Computed properties of Ru3Ni2 (P4/mmm)

This crystal was built from Fe3Ni2 (P4/mmm) by replacing Fe by Ru.

How was it computed?
The geometry is from PBE (VASP, 500 eV cutoff) under symmetry constraints. Values from the machine-learned potential SevenNet-0 follow a separate relaxation.

Computing times, on virtual CPUs of a shared server
Method | k-points | One run
PBE (VASP) | 12×12×2 | 97 s on 8 CPUs
revTPSS (VASP) | 12×12×2 | 42 min on 4 CPUs
SevenNet-0 | n/a | under 1 s on 1 CPU
One run is the wall time to compute the 10-atom cell from scratch, at fixed geometry with those k-points, plus any analysis of its bands, orbitals and charges, which differs between methods.

The density of states is a broadened average over interpolated bands, and can be 20% or more from the value at the Fermi level itself. The properties listed below are for a state with no moment on Ni.

Where are the atoms?
data_Ru3Ni2
_symmetry_space_group_name_H-M 'P4/mmm'
_symmetry_Int_Tables_number 123
_cell_length_a 2.631
_cell_length_b 2.631
_cell_length_c 18.356
_cell_angle_alpha 90
_cell_angle_beta 90
_cell_angle_gamma 90
loop_
_atom_site_label
_atom_site_fract_x
_atom_site_fract_y
_atom_site_fract_z
Ru1 0 0 0.1048
Ru2 0 0 0.3031
Ru3 0 0 0.5
Ru4 0.5 0.5 0
Ni1 0.5 0.5 0.205
Ni2 0.5 0.5 0.4015

What does the calculation predict?
Method | Formation energy (eV/atom) | Volume per atom (Å³) | Bulk modulus (GPa) | Density of states at E_F (states/eV per atom)
PBE | 0.160 | 12.71 | n/a | 1.39
SevenNet-0 | 0.131 | 12.77 | 251 | n/a

It has no band gap in PBE, and the states at the Fermi level are mainly Ru d and Ni d.

What is known of its stability?
At 0 K, SevenNet-0 finds it unstable, with imaginary vibration at the zone centre (down to 40i cm⁻¹). In PBE it is unstable against its elements.